Relaxed structures: CuGeO3

Biaxial strain was applied to CuGeO3 in the (001) plane. Positive strain is tensile. The atoms and the rest of the lattice relaxed, so that the only stress is the imposed one.

CuGeO3 (P21/c), relaxed in r2SCAN (VASP):
{"group": "P2_1/c", "cell": {"a": 4.873, "b": 6.733, "c": 6.302, "beta": 94.11}, "sites": [["Cu", "2a", 0, 0, 0], ["Cu", "2c", 0, 0, 0.5], ["Ge", "4e", 0.4944, 0.7021, 0.7561], ["O", "4e", 0.1518, 0.6067, 0.7587], ["O", "4e", 0.337, 0.5452, 0.1799], ["O", "4e", 0.3374, 0.1936, 0.9983]]}

CuGeO3 (P21/c), relaxed in PBEsol (Quantum ESPRESSO):
{"group": "P2_1/c", "cell": {"a": 4.865, "b": 6.733, "c": 6.298, "beta": 94.11}, "sites": [["Cu", "2a", 0, 0, 0], ["Cu", "2c", 0, 0, 0.5], ["Ge", "4e", 0.4943, 0.7012, 0.7564], ["O", "4e", 0.1492, 0.6066, 0.7586], ["O", "4e", 0.3347, 0.1914, 0.9985], ["O", "4e", 0.3359, 0.5459, 0.1774]]}

CuGeO3 (P21/c), -1.5% biaxial strain in the (001) plane, relaxed in r2SCAN (VASP):
{"group": "P2_1/c", "cell": {"a": 4.8, "b": 6.632, "c": 6.38, "beta": 94.0}, "sites": [["Cu", "2a", 0, 0, 0], ["Cu", "2c", 0, 0, 0.5], ["Ge", "4e", 0.4957, 0.7043, 0.7551], ["O", "4e", 0.1491, 0.6062, 0.7588], ["O", "4e", 0.3374, 0.1906, 0.999], ["O", "4e", 0.3383, 0.5442, 0.1775]]}

CuGeO3 (P21/c), -1.5% biaxial strain in the (001) plane, relaxed in PBEsol (Quantum ESPRESSO):
{"group": "P2_1/c", "cell": {"a": 4.792, "b": 6.632, "c": 6.382, "beta": 93.98}, "sites": [["Cu", "2a", 0, 0, 0], ["Cu", "2c", 0, 0, 0.5], ["Ge", "4e", 0.4954, 0.704, 0.7556], ["O", "4e", 0.1467, 0.606, 0.7586], ["O", "4e", 0.3349, 0.1884, 0.999], ["O", "4e", 0.3373, 0.5446, 0.1751]]}

CuGeO3 (P21/c), +1.5% biaxial strain in the (001) plane, relaxed in r2SCAN (VASP):
{"group": "P2_1/c", "cell": {"a": 4.947, "b": 6.834, "c": 6.226, "beta": 94.19}, "sites": [["Cu", "2a", 0, 0, 0], ["Cu", "2c", 0, 0, 0.5], ["Ge", "4e", 0.4936, 0.6988, 0.7564], ["O", "4e", 0.1549, 0.6063, 0.7585], ["O", "4e", 0.335, 0.5465, 0.1829], ["O", "4e", 0.3379, 0.1974, 0.998]]}

CuGeO3 (P21/c), +1.5% biaxial strain in the (001) plane, relaxed in PBEsol (Quantum ESPRESSO):
{"group": "P2_1/c", "cell": {"a": 4.938, "b": 6.834, "c": 6.217, "beta": 94.2}, "sites": [["Cu", "2a", 0, 0, 0], ["Cu", "2c", 0, 0, 0.5], ["Ge", "4e", 0.4934, 0.6977, 0.7574], ["O", "4e", 0.1517, 0.607, 0.7583], ["O", "4e", 0.334, 0.5471, 0.1799], ["O", "4e", 0.3354, 0.1946, 0.9979]]}

CuGeO3 (P21/c), +3% biaxial strain in the (001) plane, relaxed in r2SCAN (VASP):
{"group": "P2_1/c", "cell": {"a": 5.02, "b": 6.935, "c": 6.151, "beta": 94.18}, "sites": [["Cu", "2a", 0, 0, 0], ["Cu", "2c", 0, 0, 0.5], ["Ge", "4e", 0.4933, 0.6946, 0.7573], ["O", "4e", 0.1582, 0.6058, 0.758], ["O", "4e", 0.3321, 0.5475, 0.1861], ["O", "4e", 0.3393, 0.2012, 0.9976]]}

CuGeO3 (P21/c), +3% biaxial strain in the (001) plane, relaxed in PBEsol (Quantum ESPRESSO):
{"group": "P2_1/c", "cell": {"a": 5.011, "b": 6.935, "c": 6.137, "beta": 94.2}, "sites": [["Cu", "2a", 0, 0, 0], ["Cu", "2c", 0, 0, 0.5], ["Ge", "4e", 0.4929, 0.6927, 0.759], ["O", "4e", 0.1541, 0.607, 0.758], ["O", "4e", 0.3312, 0.5482, 0.1823], ["O", "4e", 0.3376, 0.1979, 0.9974]]}

CuGeO3 (P21/c), +3% biaxial strain in the (001) plane, other dimensions held, relaxed in r2SCAN (VASP):
{"group": "P2_1/c", "cell": {"a": 5.02, "b": 6.935, "c": 6.303, "beta": 94.23}, "sites": [["Cu", "2a", 0, 0, 0], ["Cu", "2c", 0, 0, 0.5], ["Ge", "4e", 0.4916, 0.697, 0.7574], ["O", "4e", 0.1587, 0.6009, 0.758], ["O", "4e", 0.3294, 0.5455, 0.1864], ["O", "4e", 0.3473, 0.2002, 0.9972]]}

CuGeO3 (P21/c), +3% biaxial strain in the (001) plane, other dimensions held, relaxed in PBEsol (Quantum ESPRESSO):
{"group": "P2_1/c", "cell": {"a": 5.011, "b": 6.935, "c": 6.299, "beta": 94.24}, "sites": [["Cu", "2a", 0, 0, 0], ["Cu", "2c", 0, 0, 0.5], ["Ge", "4e", 0.4913, 0.6953, 0.7578], ["O", "4e", 0.1557, 0.6003, 0.7579], ["O", "4e", 0.3275, 0.5463, 0.1837], ["O", "4e", 0.3453, 0.1973, 0.9977]]}
